Relaxed structures: Fe7Ir

In Fe7Ir, one Ir atom in 4 was replaced by Ni, Cu or Ru. All runs used one cell of 32 atoms, in which the atoms and the lattice relaxed.

Ni substituting for Ir in Fe7Ir (P4/mmm), 1 in 4, spin-polarized, relaxed in PBEsol:
{"group": "I4/mmm", "cell": {"a": 8.018, "c": 11.376}, "sites": [["Fe", "4d", 0, 0.5, 0.25], ["Fe", "4e", 0, 0, 0.2511], ["Fe", "8f", 0.25, 0.25, 0.25], ["Fe", "8h", 0.2486, 0.2486, 0.5], ["Fe", "16n", 0, 0.2464, 0.3728], ["Fe", "16n", 0, 0.2504, 0.1295], ["Ir", "2a", 0, 0, 0], ["Ir", "4c", 0, 0.5, 0], ["Ni", "2b", 0, 0, 0.5]]}

Ni substituting for Ir in Fe7Ir (P4/mmm), 1 in 4, spin-polarized, relaxed in r2SCAN:
{"group": "I4/mmm", "cell": {"a": 8.169, "c": 11.563}, "sites": [["Fe", "4d", 0, 0.5, 0.25], ["Fe", "4e", 0, 0, 0.2505], ["Fe", "8f", 0.25, 0.25, 0.25], ["Fe", "8h", 0.2493, 0.2493, 0.5], ["Fe", "16n", 0, 0.2462, 0.374], ["Fe", "16n", 0, 0.2503, 0.1282], ["Ir", "2a", 0, 0, 0], ["Ir", "4c", 0, 0.5, 0], ["Ni", "2b", 0, 0, 0.5]]}

Cu substituting for Ir in Fe7Ir (P4/mmm), 1 in 4, spin-polarized, relaxed in PBEsol:
{"group": "I4/mmm", "cell": {"a": 8.008, "c": 11.391}, "sites": [["Cu", "2b", 0, 0, 0.5], ["Fe", "4d", 0, 0.5, 0.25], ["Fe", "4e", 0, 0, 0.2513], ["Fe", "8f", 0.25, 0.25, 0.25], ["Fe", "8h", 0.2479, 0.2479, 0.5], ["Fe", "16n", 0, 0.247, 0.3721], ["Fe", "16n", 0, 0.2503, 0.1294], ["Ir", "2a", 0, 0, 0], ["Ir", "4c", 0, 0.5, 0]]}

Cu substituting for Ir in Fe7Ir (P4/mmm), 1 in 4, spin-polarized, relaxed in r2SCAN:
{"group": "I4/mmm", "cell": {"a": 8.173, "c": 11.594}, "sites": [["Cu", "2b", 0, 0, 0.5], ["Fe", "4d", 0, 0.5, 0.25], ["Fe", "4e", 0, 0, 0.2507], ["Fe", "8f", 0.25, 0.25, 0.25], ["Fe", "8h", 0.2487, 0.2487, 0.5], ["Fe", "16n", 0, 0.2479, 0.373], ["Fe", "16n", 0, 0.2502, 0.128], ["Ir", "2a", 0, 0, 0], ["Ir", "4c", 0, 0.5, 0]]}

Ru substituting for Ir in Fe7Ir (P4/mmm), 1 in 4, spin-polarized, relaxed in PBEsol:
{"group": "I4/mmm", "cell": {"a": 8.048, "c": 11.392}, "sites": [["Fe", "4d", 0, 0.5, 0.25], ["Fe", "4e", 0, 0, 0.2501], ["Fe", "8f", 0.25, 0.25, 0.25], ["Fe", "8h", 0.2499, 0.2499, 0], ["Fe", "16n", 0, 0.2487, 0.3717], ["Fe", "16n", 0, 0.2499, 0.1291], ["Ir", "2a", 0, 0, 0], ["Ir", "4c", 0, 0.5, 0], ["Ru", "2b", 0, 0, 0.5]]}

Ru substituting for Ir in Fe7Ir (P4/mmm), 1 in 4, spin-polarized, relaxed in r2SCAN:
{"group": "I4/mmm", "cell": {"a": 8.219, "c": 11.549}, "sites": [["Fe", "4d", 0, 0.5, 0.25], ["Fe", "4e", 0, 0, 0.2499], ["Fe", "8f", 0.25, 0.25, 0.25], ["Fe", "8h", 0.2497, 0.2497, 0.5], ["Fe", "16n", 0, 0.249, 0.1272], ["Fe", "16n", 0, 0.2501, 0.372], ["Ir", "2b", 0, 0, 0.5], ["Ir", "4c", 0, 0.5, 0], ["Ru", "2a", 0, 0, 0]]}
